Relaxed structures: MoSe2

One point defect at a time was put into MoSe2: Se vacancy; Mo vacancy; Li interstitial. The perfect cell has 24 atoms. Its lattice was held, and the atoms relaxed.

A neutral Se vacancy in MoSe2 (P63/mmc), 24-atom cell, relaxed in PBE+D3(BJ) (VASP):
{"group": "P3m1", "cell": {"a": 6.558, "c": 12.737}, "sites": [["Mo", "1a", 0, 0, 0.2496], ["Mo", "1c", "2/3", "1/3", 0.751], ["Mo", "3d", 0.0001, 0.5001, 0.2491], ["Mo", "3d", 0.1618, 0.3236, 0.7505], ["Se", "1a", 0, 0, 0.6178], ["Se", "1c", "2/3", "1/3", 0.1176], ["Se", "1c", "2/3", "1/3", 0.3807], ["Se", "3d", 0.0059, 0.503, 0.6207], ["Se", "3d", 0.1662, 0.3324, 0.1176], ["Se", "3d", 0.1668, 0.3337, 0.3808], ["Se", "3d", 0.5006, 0.0011, 0.8818]]}

A neutral Li interstitial in MoSe2 (P63/mmc), 24-atom cell, relaxed in PBE+D3(BJ) (VASP):
{"group": "P-3m1", "cell": {"a": 6.558, "c": 12.737}, "sites": [["Li", "1b", 0, 0, 0.5], ["Mo", "2c", 0, 0, 0.2454], ["Mo", "6i", 0.0057, 0.5029, 0.7553], ["Se", "2d", "1/3", "2/3", 0.6208], ["Se", "2d", "1/3", "2/3", 0.8888], ["Se", "6i", 0.1665, 0.333, 0.1139], ["Se", "6i", 0.1698, 0.3396, 0.3755]]}
